CoCuAs2P2 (P-1)

CoCuAs2P2 was modelled from CoCuAs4 (P-1; itself made from NiP2 by substitution) by making a 2 + 2 superlattice of As and P (001) planes (on the ordered crystal's own axes).

We optimised the atoms and lattice with plane-wave PBE in VASP, keeping the symmetry. For comparison we relaxed it with the machine-learned potential MACE-MPA-0.

Computing times, on virtual CPUs of a shared server
Method | k-points | One run
PBE (VASP) | 12×8×7 | not given
SCAN (GPAW) | 12×8×7 | 4 min on 8 CPUs
MACE-MPA-0 | n/a | under 1 s on 1 CPU
One run is the wall time to compute the 6-atom cell from scratch, at fixed geometry with those k-points, plus any analysis of its bands, orbitals and charges, which differs between methods.

A machine-learned potential finds that this structure, once disturbed, distorts and gains at least 9 meV per atom. The density of states is a broadened average over interpolated bands, and can be 20% or more from the value at the Fermi level itself. The properties listed below are for a state with no moment on Co. The formation energy's elemental references include orthorhombic P.

The crystal is triclinic, P-1 (No. 2), with a = 3.289 Å, b = 5.342 Å, c = 5.814 Å, α = 93.2°, β = 106.2°, γ = 98.0°. Its sites are Co 1b (0, 0, 1/2); Cu 1c (0, 1/2, 0); P 2i (0.831, 0.098, 0.114); As 2i (0.397, 0.686, 0.390).

Formation energy (eV/atom): PBE gives −0.149, MACE-MPA-0 gives −0.124
Volume per atom (Å³): PBE gives 16.11, MACE-MPA-0 gives 15.86
Bulk modulus (GPa): MACE-MPA-0 gives 102
Density of states within 0.4 eV of E_F (states/eV per atom): PBE gives 0.32

It has no band gap in PBE.

At 0 K, MACE-MPA-0 finds it unstable, with imaginary vibration in a supercell of 24 atoms (down to 99i cm⁻¹).